Relaxed structures: BNbO4

Biaxial strain was applied to BNbO4 in the (001) plane. Positive strain is tensile. Indices refer to the conventional cell of the ordered crystal (F-43m). The atoms and the rest of the lattice relaxed, so that the only stress is the imposed one.

BNbO4 (F-43m), relaxed in r2SCAN+D3(BJ):
{"group": "F-43m", "cell": {"a": 7.589}, "sites": [["B", "4c", 0.25, 0.25, 0.25], ["Nb", "4a", 0, 0, 0], ["O", "16e", 0.1392, 0.1392, 0.1392]]}

BNbO4 (F-43m), -1% biaxial strain in the (001) plane, relaxed in r2SCAN:
{"group": "I-4m2", "cell": {"a": 5.318, "c": 7.704}, "sites": [["B", "2d", 0, 0.5, 0.75], ["Nb", "2a", 0, 0, 0], ["O", "8i", 0, 0.2777, 0.8601]]}

BNbO4 (F-43m), -1% biaxial strain in the (001) plane, relaxed in PBEsol:
{"group": "I-4m2", "cell": {"a": 5.318, "c": 7.703}, "sites": [["B", "2d", 0, 0.5, 0.75], ["Nb", "2a", 0, 0, 0], ["O", "8i", 0, 0.2775, 0.8603]]}

BNbO4 (F-43m), -1% biaxial strain in the (001) plane, relaxed in r2SCAN+D3(BJ):
{"group": "I-4m2", "cell": {"a": 5.312, "c": 7.696}, "sites": [["B", "2d", 0, 0.5, 0.75], ["Nb", "2a", 0, 0, 0], ["O", "8i", 0, 0.2777, 0.8601]]}

BNbO4 (F-43m), +1% biaxial strain in the (001) plane, relaxed in r2SCAN:
{"group": "I-4m2", "cell": {"a": 5.426, "c": 7.489}, "sites": [["B", "2d", 0, 0.5, 0.75], ["Nb", "2a", 0, 0, 0], ["O", "8i", 0, 0.2789, 0.8616]]}

BNbO4 (F-43m), +1% biaxial strain in the (001) plane, relaxed in PBEsol:
{"group": "I-4m2", "cell": {"a": 5.425, "c": 7.488}, "sites": [["B", "2d", 0, 0.5, 0.75], ["Nb", "2a", 0, 0, 0], ["O", "8i", 0, 0.2786, 0.8617]]}

BNbO4 (F-43m), +1% biaxial strain in the (001) plane, relaxed in r2SCAN+D3(BJ):
{"group": "I-4m2", "cell": {"a": 5.42, "c": 7.48}, "sites": [["B", "2d", 0, 0.5, 0.75], ["Nb", "2a", 0, 0, 0], ["O", "8i", 0, 0.2789, 0.8616]]}

BNbO4 (F-43m), +2% biaxial strain in the (001) plane, relaxed in r2SCAN:
{"group": "I-4m2", "cell": {"a": 5.479, "c": 7.38}, "sites": [["B", "2d", 0, 0.5, 0.75], ["Nb", "2a", 0, 0, 0], ["O", "8i", 0, 0.2794, 0.8623]]}

BNbO4 (F-43m), +2% biaxial strain in the (001) plane, relaxed in PBEsol:
{"group": "I-4m2", "cell": {"a": 5.479, "c": 7.378}, "sites": [["B", "2d", 0, 0.5, 0.75], ["Nb", "2a", 0, 0, 0], ["O", "8i", 0, 0.2791, 0.8624]]}

BNbO4 (F-43m), +2% biaxial strain in the (001) plane, relaxed in r2SCAN+D3(BJ):
{"group": "I-4m2", "cell": {"a": 5.473, "c": 7.37}, "sites": [["B", "2d", 0, 0.5, 0.75], ["Nb", "2a", 0, 0, 0], ["O", "8i", 0, 0.2795, 0.8623]]}

BNbO4 (F-43m), +2% biaxial strain in the (001) plane, other dimensions held, relaxed in r2SCAN:
{"group": "I-4m2", "cell": {"a": 5.479, "c": 7.597}, "sites": [["B", "2d", 0, 0.5, 0.75], ["Nb", "2a", 0, 0, 0], ["O", "8i", 0, 0.2782, 0.8616]]}

BNbO4 (F-43m), +2% biaxial strain in the (001) plane, other dimensions held, relaxed in PBEsol:
{"group": "I-4m2", "cell": {"a": 5.479, "c": 7.597}, "sites": [["B", "2d", 0, 0.5, 0.75], ["Nb", "2a", 0, 0, 0], ["O", "8i", 0, 0.2779, 0.8617]]}

BNbO4 (F-43m), +2% biaxial strain in the (001) plane, other dimensions held, relaxed in r2SCAN+D3(BJ):
{"group": "I-4m2", "cell": {"a": 5.473, "c": 7.589}, "sites": [["B", "2d", 0, 0.5, 0.75], ["Nb", "2a", 0, 0, 0], ["O", "8i", 0, 0.2782, 0.8616]]}
